Relaxed structures: Cu2ZnSnS4

One point defect at a time was put into Cu2ZnSnS4: Cu vacancy (site 1 of 2); Sn vacancy; Sn interstitial. The perfect cell has 32 atoms. Its lattice was held, and the atoms relaxed.

A neutral Cu vacancy (site 1 of 2) in Cu2ZnSnS4 (I-4), 32-atom cell, relaxed in PBE (VASP):
{"group": "I-4", "cell": {"a": 7.736, "c": 21.874}, "sites": [["Cu", "2b", 0, 0, 0.5], ["Cu", "2c", 0, 0.5, 0.25], ["Cu", "2d", 0, 0.5, 0.75], ["Cu", "8g", 0.2458, 0.2511, 0.1236], ["S", "8g", 0.0034, 0.2355, 0.0634], ["S", "8g", 0.0036, 0.7374, 0.8152], ["S", "8g", 0.0045, 0.7391, 0.3145], ["S", "8g", 0.0046, 0.2403, 0.5641], ["Sn", "4e", 0, 0, 0.2493], ["Sn", "4f", 0, 0.5, 0.0035], ["Zn", "8g", 0.2455, 0.7485, 0.1228]]}

A neutral Sn vacancy in Cu2ZnSnS4 (I-4), 32-atom cell, relaxed in PBE (VASP):
{"group": "I-4", "cell": {"a": 7.736, "c": 21.874}, "sites": [["Cu", "4e", 0, 0, 0.2496], ["Cu", "4f", 0, 0.5, 0.006], ["Cu", "8g", 0.2395, 0.7482, 0.1234], ["S", "8g", 0.0018, 0.7386, 0.5649], ["S", "8g", 0.0033, 0.238, 0.8157], ["S", "8g", 0.0042, 0.2364, 0.3144], ["S", "8g", 0.01, 0.7401, 0.062], ["Sn", "2b", 0, 0, 0.5], ["Sn", "2c", 0, 0.5, 0.25], ["Sn", "2d", 0, 0.5, 0.75], ["Zn", "8g", 0.2343, 0.252, 0.1202]]}

A neutral Sn interstitial in Cu2ZnSnS4 (I-4), 32-atom cell, relaxed in PBE (VASP):
33
Lattice="5.4699 5.4699 0 -5.4699 5.4699 0 -5.4699 0 10.9369" pbc="T T T"
Sn 2.768 8.085 0.015
Cu 0.034 10.817 0.031
Sn 1.464 3.938 0.726
Sn -1.481 6.845 0.742
S -4.19 6.643 1.441
S -1.224 9.527 1.441
S -1.39 3.911 1.614
S 1.477 6.79 1.626
Cu 2.894 5.326 2.833
Cu -2.81 5.374 2.822
Zn -0.055 2.381 2.914
Zn 0.12 8.325 2.91
S 1.392 3.953 3.993
S -1.424 6.857 4.01
S -1.484 1.234 4.274
S -3.934 4.024 4.268
Sn -0.02 5.399 5.381
Cu -2.751 8.16 5.352
Cu -2.719 2.63 5.611
Sn -5.445 5.365 5.658
S -4.139 1.314 6.839
S -1.324 3.973 6.847
S -3.971 6.93 6.84
S -6.992 3.884 6.852
Cu -5.601 2.525 8.105
Zn -2.631 5.441 8.119
Zn -8.293 5.347 8.17
Cu -5.374 8.153 8.173
S -4.28 4.146 9.087
S -7.292 7.235 9.131
Cu -5.695 5.77 9.202
S -1.248 6.659 9.566
S -4.168 9.511 9.574
